Relaxed structures: TiFeCoGa

One point defect at a time was put into TiFeCoGa: Fe vacancy; Co vacancy; Fe-on-Co antisite. The perfect cell has 32 atoms. Its lattice was held, and the atoms relaxed.

TiFeCoGa (F-43m), relaxed in r2SCAN:
{"group": "F-43m", "cell": {"a": 5.758}, "sites": [["Co", "4c", 0.25, 0.25, 0.25], ["Fe", "4d", 0.25, 0.25, 0.75], ["Ga", "4b", 0, 0, 0.5], ["Ti", "4a", 0, 0, 0]]}

A neutral Fe vacancy in TiFeCoGa (F-43m), 32-atom cell, relaxed in r2SCAN:
{"group": "F-43m", "cell": {"a": 11.515}, "sites": [["Co", "4a", 0, 0, 0], ["Co", "4b", 0, 0, 0.5], ["Co", "24g", 0.0026, 0.25, 0.25], ["Fe", "4c", 0.25, 0.25, 0.25], ["Fe", "24f", 0, 0, 0.2505], ["Ga", "16e", 0.1244, 0.1244, 0.3756], ["Ga", "16e", 0.1263, 0.1263, 0.8737], ["Ti", "16e", 0.1254, 0.1254, 0.1254], ["Ti", "16e", 0.1288, 0.1288, 0.6288]]}

A neutral Fe vacancy in TiFeCoGa (F-43m), 32-atom cell, relaxed in PBEsol:
{"group": "F-43m", "cell": {"a": 11.467}, "sites": [["Co", "4a", 0, 0, 0], ["Co", "4b", 0, 0, 0.5], ["Co", "24g", 0.0026, 0.25, 0.25], ["Fe", "4c", 0.25, 0.25, 0.25], ["Fe", "24f", 0, 0, 0.2505], ["Ga", "16e", 0.1246, 0.1246, 0.3754], ["Ga", "16e", 0.1267, 0.1267, 0.8733], ["Ti", "16e", 0.1253, 0.1253, 0.1253], ["Ti", "16e", 0.1286, 0.1286, 0.6286]]}

A neutral Co vacancy in TiFeCoGa (F-43m), 32-atom cell, relaxed in r2SCAN:
{"group": "F-43m", "cell": {"a": 11.515}, "sites": [["Co", "4b", 0, 0, 0.5], ["Co", "24g", 0.0003, 0.25, 0.25], ["Fe", "4c", 0.25, 0.25, 0.25], ["Fe", "4d", 0.25, 0.25, 0.75], ["Fe", "24f", 0, 0, 0.2528], ["Ga", "16e", 0.1233, 0.1233, 0.8767], ["Ga", "16e", 0.1259, 0.1259, 0.3741], ["Ti", "16e", 0.1205, 0.1205, 0.1205], ["Ti", "16e", 0.1249, 0.1249, 0.6249]]}

A neutral Co vacancy in TiFeCoGa (F-43m), 32-atom cell, relaxed in PBEsol:
{"group": "F-43m", "cell": {"a": 11.467}, "sites": [["Co", "4b", 0, 0, 0.5], ["Co", "24g", 0.0003, 0.25, 0.25], ["Fe", "4c", 0.25, 0.25, 0.25], ["Fe", "4d", 0.25, 0.25, 0.75], ["Fe", "24f", 0, 0, 0.2529], ["Ga", "16e", 0.123, 0.123, 0.877], ["Ga", "16e", 0.126, 0.126, 0.374], ["Ti", "16e", 0.1201, 0.1201, 0.1201], ["Ti", "16e", 0.125, 0.125, 0.625]]}

A neutral Fe-on-Co antisite in TiFeCoGa (F-43m), 32-atom cell, relaxed in r2SCAN:
{"group": "F-43m", "cell": {"a": 11.515}, "sites": [["Co", "4b", 0, 0, 0.5], ["Co", "24g", 0.0002, 0.25, 0.75], ["Fe", "4a", 0, 0, 0], ["Fe", "4c", 0.25, 0.25, 0.25], ["Fe", "4d", 0.25, 0.25, 0.75], ["Fe", "24f", 0, 0, 0.2506], ["Ga", "16e", 0.1247, 0.1247, 0.8753], ["Ga", "16e", 0.1253, 0.1253, 0.3747], ["Ti", "16e", 0.124, 0.124, 0.124], ["Ti", "16e", 0.1249, 0.1249, 0.6249]]}

A neutral Fe-on-Co antisite in TiFeCoGa (F-43m), 32-atom cell, relaxed in PBEsol:
{"group": "F-43m", "cell": {"a": 11.467}, "sites": [["Co", "4b", 0, 0, 0.5], ["Co", "24g", 0.0002, 0.25, 0.75], ["Fe", "4a", 0, 0, 0], ["Fe", "4c", 0.25, 0.25, 0.25], ["Fe", "4d", 0.25, 0.25, 0.75], ["Fe", "24f", 0, 0, 0.2505], ["Ga", "16e", 0.1248, 0.1248, 0.8752], ["Ga", "16e", 0.1252, 0.1252, 0.3748], ["Ti", "16e", 0.124, 0.124, 0.124], ["Ti", "16e", 0.1249, 0.1249, 0.6249]]}
